Relaxed structures: Hg2Zn4STe5

One point defect at a time was put into Hg2Zn4STe5: Zn vacancy (site 4 of 4); Hg-on-Zn antisite (site 4 of 4); Hg vacancy (next to 1 S and 3 Te). The perfect cell has 36 atoms. Its lattice was held, and the atoms relaxed.

Hg2Zn4STe5 (Cm), relaxed in r2SCAN:
{"group": "Cm", "cell": {"a": 18.97, "b": 4.355, "c": 8.705, "beta": 103.38}, "sites": [["Hg", "2a", 0.0081, 0.5, 0.2606], ["Hg", "2a", 0.1623, 0, 0.0907], ["S", "2a", 0.0885, 0, 0.3076], ["Te", "2a", 0.0796, 0, 0.7767], ["Te", "2a", 0.2458, 0.5, 0.6207], ["Te", "2a", 0.2579, 0.5, 0.1301], ["Te", "2a", 0.4136, 0, 0.4665], ["Te", "2a", 0.4166, 0, 0.9518], ["Zn", "2a", 0.162, 0, 0.5636], ["Zn", "2a", 0.3329, 0.5, 0.4233], ["Zn", "2a", 0.3334, 0.5, 0.9099], ["Zn", "2a", 0.4993, 0, 0.7483]]}

Hg2Zn4STe5 (Cm), relaxed in PBEsol:
{"group": "Cm", "cell": {"a": 18.804, "b": 4.322, "c": 8.629, "beta": 103.39}, "sites": [["Hg", "2a", 0.3375, 0.5, 0.9082], ["Hg", "2a", 0.4916, 0, 0.7394], ["S", "2a", 0.4121, 0.5, 0.6937], ["Te", "2a", 0.0835, 0.5, 0.0479], ["Te", "2a", 0.0862, 0.5, 0.5335], ["Te", "2a", 0.2422, 0, 0.8701], ["Te", "2a", 0.2544, 0, 0.3798], ["Te", "2a", 0.4201, 0.5, 0.2227], ["Zn", "2a", 0.0005, 0.5, 0.2511], ["Zn", "2a", 0.1667, 0, 0.0906], ["Zn", "2a", 0.1669, 0, 0.5766], ["Zn", "2a", 0.3382, 0.5, 0.4366]]}

A neutral Zn vacancy (site 4 of 4) in Hg2Zn4STe5 (Cm), 36-atom cell, relaxed in r2SCAN (doubtful: the result may have an error that comes from the set-up or the analysis):
35
Lattice="-2.0058 4.3551 8.4709 9.4851 -2.1776 -0.01 2.0057 8.7102 -8.4709" pbc="T T T"
Te 6.62 6.591 -7.374
Hg 1.699 6.525 -6.232
S 3.036 8.739 -5.831
Zn 7.475 6.552 -4.891
Te 8.914 4.354 -4.54
Te 8.937 8.722 -4.521
Zn 4.01 4.297 -3.712
Zn 3.996 8.771 -3.69
Te 5.429 6.536 -3.211
Zn 9.968 4.357 -2.138
Zn 0.518 10.952 -2.102
Te 1.957 4.339 -1.932
Te 1.961 8.718 -1.879
Zn 6.48 2.192 -0.831
Zn 6.509 6.54 -0.764
Zn 6.477 10.86 -0.818
Te 7.98 -0.01 -0.424
Te 7.997 4.359 -0.405
Te 8.012 8.71 -0.385
Hg 2.722 0.047 0.701
Hg 2.802 4.307 0.752
Hg 2.925 8.719 0.79
Te 4.63 2.155 1.1
Te 4.629 6.493 1.103
Hg -0.337 2.354 2.171
Hg -0.295 6.375 2.202
S 1.141 4.346 2.637
S 1.069 8.683 2.605
Zn 5.413 2.179 3.63
Zn 5.416 6.523 3.635
Te 6.928 4.348 3.923
Te 3.377 2.247 5.271
Te 3.376 6.454 5.26
Zn 7.977 4.288 6.34
Te 0.055 4.356 6.5

A neutral Zn vacancy (site 4 of 4) in Hg2Zn4STe5 (Cm), 36-atom cell, relaxed in PBEsol (doubtful: the result may have an error that comes from the set-up or the analysis):
35
Lattice="-1.9889 4.3222 8.3965 9.402 -2.1611 -0.0107 1.989 8.6445 -8.3966" pbc="T T T"
Te 6.565 6.538 -7.311
Hg 1.679 6.476 -6.184
S 3.008 8.672 -5.801
Zn 7.414 6.505 -4.842
Te 8.835 4.315 -4.499
Te 8.861 8.664 -4.485
Zn 3.981 4.256 -3.674
Zn 3.968 8.716 -3.664
Te 5.374 6.489 -3.185
Zn 9.884 4.324 -2.113
Zn 0.527 10.883 -2.083
Te 1.945 4.304 -1.906
Te 1.948 8.656 -1.867
Zn 6.419 2.172 -0.837
Zn 6.455 6.492 -0.761
Zn 6.413 10.782 -0.83
Te 7.909 -0.012 -0.418
Te 7.923 4.32 -0.396
Te 7.941 8.653 -0.39
Hg 2.721 0.04 0.689
Hg 2.779 4.277 0.766
Hg 2.897 8.65 0.784
Te 4.59 2.14 1.092
Te 4.588 6.442 1.098
Hg -0.32 2.317 2.155
Hg -0.285 6.34 2.187
S 1.128 4.313 2.638
S 1.053 8.617 2.574
Zn 5.355 2.165 3.611
Zn 5.357 6.47 3.619
Te 6.869 4.315 3.891
Te 3.304 2.283 5.213
Te 3.305 6.354 5.208
Zn -1.484 6.407 6.304
Te 0.1 4.325 6.413

A neutral Hg-on-Zn antisite (site 4 of 4) in Hg2Zn4STe5 (Cm), 36-atom cell, relaxed in r2SCAN (doubtful: the result may have an error that comes from the set-up or the analysis):
36
Lattice="-2.0058 4.3551 8.4709 9.4851 -2.1776 -0.01 2.0057 8.7102 -8.4709" pbc="T T T"
Te 6.637 6.531 -7.371
Hg 1.668 6.531 -6.26
S 3.061 8.712 -5.848
Zn 7.477 6.535 -4.894
Te 8.938 4.371 -4.543
Te 8.943 8.695 -4.536
Zn 3.946 4.384 -3.717
Zn 3.935 8.682 -3.689
Te 5.513 2.306 -3.2
Te 5.428 6.534 -3.224
Zn 9.979 4.359 -2.153
Zn 9.934 0.028 -2.138
Zn 9.939 8.679 -2.128
Te 1.953 4.354 -1.931
Te 1.958 8.71 -1.884
Zn 6.481 6.527 -0.771
Zn 6.51 2.212 -0.738
Zn 6.522 10.858 -0.742
Te 7.953 0.007 -0.431
Te 8.003 4.379 -0.43
Te 7.989 8.679 -0.388
Hg 2.874 4.357 0.721
Hg 2.912 0.005 0.816
Hg 2.911 8.704 0.764
Te 4.623 2.196 1.101
Te 4.622 6.517 1.097
Hg -0.375 2.158 2.163
Hg -0.379 6.554 2.181
S 0.991 4.355 2.455
S 1.07 8.708 2.593
Zn 5.507 2.16 3.561
Zn 5.506 6.547 3.559
Te 6.915 4.355 3.934
Hg 1.966 4.353 4.855
Te 3.509 2.047 5.275
Te -0.176 4.356 6.698

A neutral Hg-on-Zn antisite (site 4 of 4) in Hg2Zn4STe5 (Cm), 36-atom cell, relaxed in PBEsol (doubtful: the result may have an error that comes from the set-up or the analysis):
36
Lattice="-1.9889 4.3222 8.3965 9.402 -2.1611 -0.0107 1.989 8.6445 -8.3966" pbc="T T T"
Te 6.578 6.482 -7.308
Hg 1.658 6.481 -6.204
S 3.026 8.647 -5.808
Zn 7.415 6.487 -4.85
Te 8.863 4.338 -4.504
Te 8.867 8.63 -4.498
Zn 3.91 4.35 -3.687
Zn 3.897 8.618 -3.659
Te 5.463 2.286 -3.175
Te 5.378 6.485 -3.199
Zn 9.85 0.028 -2.116
Zn 9.894 4.326 -2.13
Zn 9.854 8.613 -2.107
Te 1.94 4.322 -1.91
Te 1.945 8.644 -1.863
Zn 6.423 6.479 -0.769
Zn 6.452 2.195 -0.734
Zn 6.465 10.776 -0.739
Te 7.882 0.006 -0.424
Te 7.93 4.347 -0.425
Te 7.917 8.613 -0.381
Hg 2.851 4.324 0.723
Hg 2.883 0.004 0.815
Hg 2.886 8.639 0.767
Te 4.579 2.178 1.089
Te 4.579 6.467 1.086
Hg -0.368 2.142 2.145
Hg -0.37 6.505 2.161
S 0.978 4.322 2.432
S 1.052 8.642 2.559
Zn 5.461 2.145 3.53
Zn 5.462 6.497 3.528
Te 6.859 4.322 3.897
Hg 1.944 4.32 4.806
Te 3.475 2.033 5.225
Te -0.171 4.323 6.64

A neutral Hg vacancy (next to 1 S and 3 Te) in Hg2Zn4STe5 (Cm), 36-atom cell, relaxed in r2SCAN:
35
Lattice="-2.0058 4.3551 8.4709 9.4851 -2.1776 -0.01 2.0057 8.7102 -8.4709" pbc="T T T"
Te 6.592 6.525 -7.382
Hg 1.716 6.522 -6.269
S 3.071 8.737 -5.872
Zn 7.474 6.521 -4.885
Te 8.916 4.314 -4.574
Te 8.899 8.737 -4.579
Zn 3.882 4.334 -3.699
Zn 3.958 8.709 -3.705
Te 5.425 6.517 -3.213
Zn 0.537 6.432 -2.153
Zn 0.52 2.277 -2.088
Zn 9.921 8.715 -2.145
Te 1.935 8.699 -1.913
Te 2.073 4.355 -1.766
Zn 6.5 10.902 -0.772
Zn 6.46 2.213 -0.725
Zn 6.447 6.482 -0.713
Te 7.977 0.027 -0.381
Te 8.04 4.35 -0.418
Te 7.953 8.689 -0.392
Hg 2.967 0.162 0.806
Hg 2.945 8.549 0.76
Te 4.508 2.517 1.046
Te 4.488 6.192 1.039
Hg -0.272 2.352 2.239
Hg -0.292 6.358 2.219
S 1.218 4.358 2.583
S 1.072 8.678 2.574
Zn 5.432 2.232 3.507
Zn 5.423 6.493 3.491
Te 6.945 4.372 3.948
Zn 1.887 4.378 4.782
Te 3.415 2.193 5.252
Te 3.425 6.534 5.252
Te -0.086 4.372 6.622

A neutral Hg vacancy (next to 1 S and 3 Te) in Hg2Zn4STe5 (Cm), 36-atom cell, relaxed in PBEsol:
35
Lattice="-1.9889 4.3222 8.3965 9.402 -2.1611 -0.0107 1.989 8.6445 -8.3966" pbc="T T T"
Te 6.535 6.476 -7.315
Hg 1.702 6.475 -6.213
S 3.043 8.672 -5.834
Zn 7.42 6.472 -4.838
Te 8.843 4.272 -4.531
Te 8.826 8.68 -4.547
Zn 3.849 4.299 -3.663
Zn 3.923 8.644 -3.673
Te 5.378 6.465 -3.184
Zn 0.521 2.272 -2.061
Zn 0.542 6.371 -2.127
Zn 9.833 8.648 -2.124
Te 1.92 8.629 -1.892
Te 2.088 4.32 -1.704
Zn 6.444 10.822 -0.767
Zn 6.39 2.201 -0.71
Zn 6.376 6.427 -0.696
Te 7.904 0.034 -0.373
Te 7.969 4.316 -0.409
Te 7.875 8.618 -0.384
Hg 2.954 0.162 0.799
Hg 2.93 8.488 0.76
Te 4.432 2.54 1.025
Te 4.408 6.102 1.019
Hg -0.259 2.32 2.219
Hg -0.279 6.323 2.202
S 1.22 4.324 2.531
S 1.059 8.611 2.546
Zn 5.371 6.441 3.439
Zn 5.382 2.222 3.459
Te 6.891 4.341 3.911
Zn 1.864 4.346 4.73
Te 3.383 2.18 5.201
Te 3.396 6.482 5.204
Te -0.085 4.342 6.565
